Monoclinic Cu2AgSbTe4 from first principles

This crystal was derived from Ag3SbTe4 (C2/m) by replacing 66.7% of the Ag by Cu in an ordered pattern.

We optimised the atoms and lattice with plane-wave r2SCAN in our DFT code, keeping the symmetry. For comparison we relaxed it with the hybrid HSE06 (our DFT code), PBEsol (our DFT code) and the machine-learned potential MACE-MPA-0.

Computing times, on virtual CPUs of a shared AMD EPYC server
Method | k-points | One run
r2SCAN (our DFT code) | 5×5×8 | 1.7 min on 1 CPU
PBEsol (our DFT code) | 5×5×8 | 58 s on 1 CPU
MS0 (VASP) | 5×5×8 | not given
HSE06 (our DFT code) | 4×4×7 | 73 s on 4 CPUs
MACE-MPA-0 | n/a | under 1 s on 1 CPU
One run is the wall time to compute the 8-atom cell from scratch, at fixed geometry with those k-points, plus any analysis of its bands, orbitals and charges, which differs between methods.

A machine-learned potential finds that this structure, once disturbed, distorts and gains at least 15 meV per atom. HSE06 tends to make a metal's bands too wide and its moments too large, so a GGA is often nearer to measurement. The density of states is a broadened average over interpolated bands, and can be 20% or more from the value at the Fermi level itself.

data_Cu2AgSbTe4
_symmetry_space_group_name_H-M 'C2/m'
_symmetry_Int_Tables_number 12
_cell_length_a 11.369
_cell_length_b 8.226
_cell_length_c 4.387
_cell_angle_alpha 90
_cell_angle_beta 90.75
_cell_angle_gamma 90
loop_
_atom_site_label
_atom_site_fract_x
_atom_site_fract_y
_atom_site_fract_z
Ag1 0 0 0
Cu1 0.25 0.25 0.5
Sb1 0 0.5 0
Te1 0 0.2434 0.5
Te2 0.7576 0 0.1521

Property | r2SCAN | HSE06 | PBEsol | MACE-MPA-0
Formation energy (eV/atom) | −0.007 | −0.048 | 0.021 | −0.017
Volume per atom (Å³) | 25.65 | 25.57 | 24.46 | 26.01
Density of states within 0.4 eV of E_F (states/eV per atom) | 0.38 | 0.33 | 0.39 | n/a

It has no band gap in r2SCAN, and the states at the Fermi level are mainly Te p. It has none in HSE06 either.

At 0 K, r2SCAN finds it unstable, with imaginary vibration at the zone centre (down to 28i cm⁻¹).